Relaxed structures: ZrSnS2Se2

Sheets with different numbers of (100) layers were taken from layered ZrSnS2Se2, stacked as in the bulk. Indices refer to the conventional cell of the ordered crystal (Pm). Each sheet stands free in vacuum, and its atoms and in-plane lattice relaxed.

ZrSnS2Se2 (Pm), relaxed in PBE+D3(BJ) (GPAW):
{"group": "Pm", "cell": {"a": 5.938, "b": 3.68, "c": 6.568, "beta": 91.04}, "sites": [["S", "1a", 0.7545, 0, 0.3414], ["S", "1b", 0.7443, 0.5, 0.8246], ["Se", "1a", 0.2642, 0, 0.6904], ["Se", "1b", 0.2609, 0.5, 0.1505], ["Sn", "1b", 0.0216, 0.5, 0.4899], ["Zr", "1a", 0.9546, 0, 0.0032]]}

A sheet of ZrSnS2Se2 (Pm), 1 layer, relaxed in PBE+D3(BJ) (GPAW):
6
Lattice="3.6763 0 0 0 6.5661 0 0 0 16.0877" pbc="T T F"
S 1.838 5.416 6.479
S 0 2.272 6.58
Zr 0 0.012 7.71
Sn 1.838 3.219 8.179
Se 1.838 0.948 9.563
Se 0 4.549 9.613

A sheet of ZrSnS2Se2 (Pm), 2 layers, relaxed in PBE+D3(BJ) (GPAW):
12
Lattice="3.6726 0 0 0 6.5677 0 0 0 22.0428" pbc="T T F"
S 0 2.25 6.546
S 1.836 5.413 6.452
Zr 0 6.564 7.7
Sn 1.836 3.208 8.132
Se 1.836 0.946 9.54
Se 0 4.519 9.576
S 1.836 5.329 12.478
S 0 2.175 12.551
Zr 0 6.497 13.711
Sn 1.836 3.125 14.15
Se 1.836 0.859 15.552
Se 0 4.445 15.59
